Relaxed structures: KHgAs

One point defect at a time was put into KHgAs: K vacancy; As vacancy; H interstitial. The perfect cell has 24 atoms. Its lattice was held, and the atoms relaxed.

A neutral K vacancy in KHgAs (P63/mmc), 24-atom cell, relaxed in r2SCAN (VASP):
{"group": "P-3m1", "cell": {"a": 9.133, "c": 9.948}, "sites": [["As", "2d", "1/3", "2/3", 0.7455], ["As", "6i", 0.1674, 0.3349, 0.2424], ["Hg", "2d", "1/3", "2/3", 0.2483], ["Hg", "6i", 0.164, 0.328, 0.7393], ["K", "1a", 0, 0, 0], ["K", "3e", 0, 0.5, 0], ["K", "3f", 0, 0.5, 0.5]]}

A neutral K vacancy in KHgAs (P63/mmc), 24-atom cell, relaxed in PBEsol (VASP):
{"group": "P-3m1", "cell": {"a": 9.068, "c": 9.946}, "sites": [["As", "2d", "1/3", "2/3", 0.7458], ["As", "6i", 0.1673, 0.3346, 0.2412], ["Hg", "2d", "1/3", "2/3", 0.2481], ["Hg", "6i", 0.1643, 0.3286, 0.7397], ["K", "1a", 0, 0, 0], ["K", "3e", 0, 0.5, 0], ["K", "3f", 0, 0.5, 0.5]]}

A neutral As vacancy in KHgAs (P63/mmc), 24-atom cell, spin-polarized, relaxed in r2SCAN (VASP):
{"group": "P-6m2", "cell": {"a": 9.133, "c": 9.948}, "sites": [["As", "1c", "1/3", "2/3", 0], ["As", "3j", 0.3327, 0.1664, 0], ["As", "3k", 0.0028, 0.5014, 0.5], ["Hg", "1a", 0, 0, 0], ["Hg", "1d", "1/3", "2/3", 0.5], ["Hg", "3j", 0.5003, 0.0007, 0], ["Hg", "3k", 0.3247, 0.1624, 0.5], ["K", "2i", "2/3", "1/3", 0.2504], ["K", "6n", 0.1701, 0.3402, 0.248]]}

A neutral As vacancy in KHgAs (P63/mmc), 24-atom cell, spin-polarized, relaxed in PBEsol (VASP):
{"group": "P-6m2", "cell": {"a": 9.068, "c": 9.946}, "sites": [["As", "1c", "1/3", "2/3", 0], ["As", "3j", 0.3328, 0.1664, 0], ["As", "3k", 0.0018, 0.5009, 0.5], ["Hg", "1a", 0, 0, 0], ["Hg", "1d", "1/3", "2/3", 0.5], ["Hg", "3j", 0.5003, 0.0006, 0], ["Hg", "3k", 0.325, 0.1625, 0.5], ["K", "2i", "2/3", "1/3", 0.2501], ["K", "6n", 0.1699, 0.3398, 0.2483]]}

A neutral H interstitial in KHgAs (P63/mmc), 24-atom cell, relaxed in r2SCAN (VASP):
{"group": "P3m1", "cell": {"a": 9.133, "c": 9.948}, "sites": [["As", "1a", 0, 0, 0.2424], ["As", "1c", "2/3", "1/3", 0.7559], ["As", "3d", 0.1662, 0.3324, 0.7566], ["As", "3d", 0.5016, 0.0031, 0.2589], ["H", "1a", 0, 0, 0.3962], ["Hg", "1a", 0, 0, 0.7545], ["Hg", "1c", "2/3", "1/3", 0.2506], ["Hg", "3d", 0.0004, 0.5002, 0.7548], ["Hg", "3d", 0.1738, 0.3476, 0.2504], ["K", "1b", "1/3", "2/3", 0.5093], ["K", "1b", "1/3", "2/3", 0.9983], ["K", "3d", 0.3407, 0.1703, 0.003], ["K", "3d", 0.3418, 0.1709, 0.5073]]}

A neutral H interstitial in KHgAs (P63/mmc), 24-atom cell, relaxed in PBEsol (VASP):
{"group": "P3m1", "cell": {"a": 9.068, "c": 9.946}, "sites": [["As", "1a", 0, 0, 0.2444], ["As", "1c", "2/3", "1/3", 0.7567], ["As", "3d", 0.1662, 0.3324, 0.7575], ["As", "3d", 0.5014, 0.0028, 0.2601], ["H", "1a", 0, 0, 0.4005], ["Hg", "1a", 0, 0, 0.752], ["Hg", "1c", "2/3", "1/3", 0.2499], ["Hg", "3d", 0.0005, 0.5003, 0.7539], ["Hg", "3d", 0.1731, 0.3461, 0.2488], ["K", "1b", "1/3", "2/3", 0.5089], ["K", "1b", "1/3", "2/3", 0.9976], ["K", "3d", 0.3412, 0.1706, 0.0018], ["K", "3d", 0.3428, 0.1714, 0.5078]]}
